Cubic CsLi3Ta4Se12 from first principles

CsLi3Ta4Se12 was modelled from KLi3Ta4O12 (Im-3) by replacing K by Cs, then replacing O by Se.

Method
r2SCAN: meta-GGA DFT (VASP), gave the structure
HSE06: hybrid DFT (VASP), at the r2SCAN geometry
PBEsol: plane-wave DFT (VASP), relaxed for itself
MACE-MPA-0: machine-learned potential, relaxed for itself

Computing times, on virtual CPUs of a shared Intel Xeon server
Method | k-points | One run
r2SCAN (VASP) | 3×3×3 | not given
PBEsol (VASP) | 3×3×3 | not given
rSCAN (GPAW) | 3×3×3 | 17 min on 8 CPUs
TPSSh (VASP) | 2×2×2 | not given
HSE06 (VASP) | 2×2×2 | not given
MACE-MPA-0 | n/a | under 1 s on 1 CPU
One run is the wall time to compute the 20-atom cell from scratch, at fixed geometry with those k-points, plus any analysis of its bands, orbitals and charges, which differs between methods.

A machine-learned potential finds that this structure, once disturbed, distorts and gains at least 17 meV per atom. Optical values are for the mean permittivity over polarisations, from direct transitions, broadened by 0.1 eV or more, and lack excitons, local fields and phonons. They have a k-mesh of their own (6×6×6), which can leave them a few per cent off. For HSE06 they come from the transitions of r2SCAN, all moved by the difference between the direct gaps, which can jump by a few tenths of an eV where that gap changes its k-point or its bands. The onset of absorption is not the band gap. In tests on known crystals, it was typically 23% too low in PBEsol and 8% too low in r2SCAN, but 9% too high with the hybrid HSE06. In tests on known crystals, the index and extinction at 193 nm were typically 0.1 off, and at times 0.6. A method whose gap is too narrow can find absorption in a crystal that is really transparent at that wavelength.

Structure
Cubic, Im-3 (No. 204), with a = 9.715 Å
Li 6b (0, 0, 1/2)
Se 24g (0, 0.310, 0.188)
Cs 2a (0, 0, 0)
Ta 8c (1/4, 1/4, 1/4)

Li has 4 Se at 2.59 Å; Ta has 6 Se at 2.57 Å.

Properties
Property | r2SCAN | HSE06 | PBEsol | MACE-MPA-0
Band gap (eV) | 0.09 | 0.23 | 0.00 | n/a
Formation energy (eV/atom) | −0.926 | n/a | −0.779 | −0.704
Volume per atom (Å³) | 22.92 | n/a | 22.22 | 23.74
Onset of strong absorption (10 per μm), in eV | 0.18 | 0.26 | n/a | n/a
Reflectance at 589 nm (%) | 51.3 | 50.2 | 53.4 | n/a
Refractive index at 589 nm | 3.31 | 3.48 | 3.23 | n/a
Extinction coefficient at 193 nm | 1.10 | 0.96 | 1.35 | n/a
Bulk modulus (GPa) | n/a | n/a | n/a | 47
Highest TO phonon at Γ (cm⁻¹) | n/a | n/a | 365 | 230

The r2SCAN gap is so narrow that the bands may be crossed or inverted.

Stability
At 0 K, PBEsol finds it unstable, with imaginary vibration at the zone centre (down to 139i cm⁻¹).